Relaxed structures: BaSrTi2O6

In BaSrTi2O6, one Ti atom in 8 (site 1 of 2) was replaced by V, Ni or In. All runs used one cell of 40 atoms, in which the atoms and the lattice relaxed.

V substituting for Ti (site 1 of 2) in BaSrTi2O6 (R3m), 1 in 8, spin-polarized, relaxed in PBEsol:
40
Lattice="5.5513 3.2057 -4.5339 0.0005 6.4104 4.5339 5.5483 -3.2033 4.5318" pbc="T T T"
Ba 2.77 1.602 -2.25
Ba 5.549 6.415 -2.25
O 5.554 1.603 -2.203
Ba 8.332 1.6 -2.244
O 4.169 4.003 -2.202
O 6.94 4.004 -2.203
Ti 5.551 3.205 -1.167
O 2.776 -0.007 0.046
Sr 5.557 0.002 0.011
O 8.339 -0.001 0.043
Sr 11.09 0.007 -0.007
O 1.389 2.394 0.046
O 9.722 2.394 0.043
Sr 8.328 4.801 0.011
O 4.172 7.215 0.046
O 6.945 7.215 0.046
O 4.16 2.397 0.06
O 6.947 2.399 0.055
O 5.556 4.814 0.06
Ti 2.797 1.608 1.132
Ti 8.308 1.614 1.131
Ti 5.557 6.389 1.132
O 4.165 0.794 2.321
O 6.944 0.794 2.315
O 2.776 3.205 2.328
Ba 5.554 3.204 2.293
O 8.335 3.204 2.315
O 1.376 5.615 2.293
O 4.163 5.608 2.328
O 6.946 5.612 2.321
Ti 5.552 -0.001 3.415
Ti 2.743 4.826 3.381
Ti 8.329 4.807 3.415
Sr 8.314 1.61 4.531
O 5.558 1.632 4.589
O 4.217 3.975 4.61
O 6.917 3.986 4.589
V 5.522 3.222 5.658
O 4.19 2.414 6.82
O 5.556 4.78 6.82

Ni substituting for Ti (site 1 of 2) in BaSrTi2O6 (R3m), 1 in 8, relaxed in PBEsol:
{"group": "R3m", "cell": {"a": 11.077, "c": 13.579}, "sites": [["Ba", "3a", 0, 0, 0.4959], ["Ba", "9b", 0.1675, 0.3349, 0.8324], ["Ni", "3a", 0, 0, 0.2477], ["O", "9b", 0.0818, 0.1636, 0.1639], ["O", "9b", 0.0839, 0.1679, 0.6612], ["O", "9b", 0.1626, 0.0813, 0.3277], ["O", "9b", 0.1669, 0.0834, 0.8276], ["O", "18c", 0.0001, 0.2492, 0.9959], ["O", "18c", 0.083, 0.4158, 0.1615], ["Sr", "3a", 0, 0, 0.0019], ["Sr", "9b", 0.0051, 0.5025, 0.9992], ["Ti", "3a", 0, 0, 0.7522], ["Ti", "9b", 0.0001, 0.5, 0.7507], ["Ti", "9b", 0.0013, 0.5006, 0.2514]]}
